Computed properties of Co3Sn2AgIn2 (R3m)

This crystal was built from Pd3Au2AgIn2 (R3m; itself made from Pd2AuIn by substitution) by replacing Au by Ni, then replacing Pd by Co, then replacing Ni by Sn.

How was it computed?
r2SCAN: meta-GGA DFT (our DFT code), gave the structure
PBEsol: plane-wave DFT (our DFT code), relaxed for itself
PET-OMat-S: machine-learned potential, relaxed for itself

Computing times, on virtual CPUs of a shared AMD EPYC server
Method | k-points | One run
r2SCAN (our DFT code) | 11×11×11 | 2.2 min on 4 CPUs
r2SCAN (VASP) | 11×11×11 | not given
PBEsol (our DFT code) | 11×11×11 | 2.6 min on 2 CPUs
r2SCAN+rVV10 (our DFT code) | 11×11×11 | 3.2 min on 2 CPUs
HSE06 (our DFT code) | 9×9×9 | 4 min on 16 CPUs
PET-OMat-S | n/a | under 1 s on 1 CPU
PBEsol+DMFT (w2dynamics) | 10×10×10 | not given
One run is the wall time to compute the 8-atom cell from scratch, at fixed geometry with those k-points, plus any analysis of its bands, orbitals and charges, which differs between methods. DMFT's k-points and times are for primitive cells, which can have fewer atoms, and one run covers its bands and all the iterations of its loop.

r2SCAN tends to overstate a metal's moments. The density of states is a broadened average over interpolated bands, and can be 20% or more from the value at the Fermi level itself. The spins were started parallel, and another order may lie lower.

What does the calculation predict?
Property | r2SCAN | PBEsol | PET-OMat-S
Formation energy (eV/atom) | 0.276 | 0.143 | 0.173
Spin moment per atom (μB) | 0.40 | 0.13 | n/a
Volume per atom (Å³) | 17.46 | 16.34 | 17.46
Bulk modulus (GPa) | n/a | n/a | 69
Density of states at E_F (states/eV per atom) | 0.62 | 0.53 | n/a

It has no band gap in r2SCAN. Dynamical mean-field theory (PBEsol+DMFT in w2dynamics; U = 7.3 eV and J = 0.88 eV on Co d) describes the paramagnet at 600 K. Such results depend on U and J. The paramagnet is a Fermi liquid. It has a mass enhancement of 1.6 and no large unscreened d moment.

What is known of its stability?
At 0 K, PET-OMat-S finds no imaginary vibration in a supercell of 32 atoms. In r2SCAN it is unstable against its elements.

Where are the atoms?
The crystal is trigonal (R3m). Its primitive cell in extended XYZ format, in Å:
8
Lattice="-4.3457 0 0 2.1728 -3.7635 0 2.1728 1.2545 8.5392" pbc="T T T"
Co 2.173 -1.254 7.456
Co 0 -2.509 5.642
Co -2.173 -1.254 0.819
Ag 0 0 3.21
In 0 -2.509 8.417
In 2.173 -1.254 4.565
Sn 0 0 6.584
Sn 0 -2.509 1.734